Relaxed structures: HfZrTi2O8

Biaxial strain was applied to HfZrTi2O8 in the (001) plane. Positive strain is tensile. Indices refer to the conventional cell of the ordered crystal (C222). On the tetragonal axes of the simpler crystal in which Zr and Hf aren't told apart, (001) is of the type {110}. The atoms and the rest of the lattice relaxed, so that the only stress is the imposed one.

HfZrTi2O8 (C222), -1.5% biaxial strain in the (001) plane, relaxed in PBEsol (VASP):
{"group": "C222", "cell": {"a": 5.409, "b": 9.934, "c": 5.589}, "sites": [["Hf", "2a", 0, 0, 0], ["O", "4g", 0, 0.2144, 0], ["O", "4h", 0, 0.2839, 0.5], ["O", "8l", 0.2495, 0.0534, 0.7516], ["Ti", "4k", 0.25, 0.25, 0.7505], ["Zr", "2c", 0, 0.5, 0.5]]}

HfZrTi2O8 (C222), -0.75% biaxial strain in the (001) plane, relaxed in PBEsol (VASP):
{"group": "C222", "cell": {"a": 5.45, "b": 10.009, "c": 5.54}, "sites": [["Hf", "2a", 0, 0, 0], ["O", "4g", 0, 0.2134, 0], ["O", "4h", 0, 0.2848, 0.5], ["O", "8l", 0.2494, 0.0542, 0.7515], ["Ti", "4k", 0.25, 0.25, 0.7504], ["Zr", "2c", 0, 0.5, 0.5]]}

HfZrTi2O8 (C222), +0.75% biaxial strain in the (001) plane, relaxed in PBEsol (VASP):
{"group": "C222", "cell": {"a": 5.532, "b": 10.16, "c": 5.442}, "sites": [["Hf", "2a", 0, 0, 0], ["O", "4g", 0, 0.2115, 0], ["O", "4h", 0, 0.2867, 0.5], ["O", "8l", 0.2492, 0.0557, 0.7513], ["Ti", "4k", 0.25, 0.25, 0.7504], ["Zr", "2c", 0, 0.5, 0.5]]}

HfZrTi2O8 (C222), +1.5% biaxial strain in the (001) plane, relaxed in PBEsol (VASP):
{"group": "C222", "cell": {"a": 5.573, "b": 10.236, "c": 5.393}, "sites": [["Hf", "2a", 0, 0, 0], ["O", "4g", 0, 0.2106, 0], ["O", "4h", 0, 0.2877, 0.5], ["O", "8l", 0.2491, 0.0565, 0.7513], ["Ti", "4k", 0.25, 0.25, 0.7503], ["Zr", "2c", 0, 0.5, 0.5]]}

HfZrTi2O8 (C222), +1.5% biaxial strain in the (001) plane, other dimensions held, relaxed in PBEsol (VASP):
{"group": "C222", "cell": {"a": 5.573, "b": 10.236, "c": 5.492}, "sites": [["Hf", "2a", 0, 0, 0], ["O", "4g", 0, 0.2106, 0], ["O", "4h", 0, 0.2877, 0.5], ["O", "8l", 0.2491, 0.0561, 0.7514], ["Ti", "4k", 0.25, 0.25, 0.7504], ["Zr", "2c", 0, 0.5, 0.5]]}
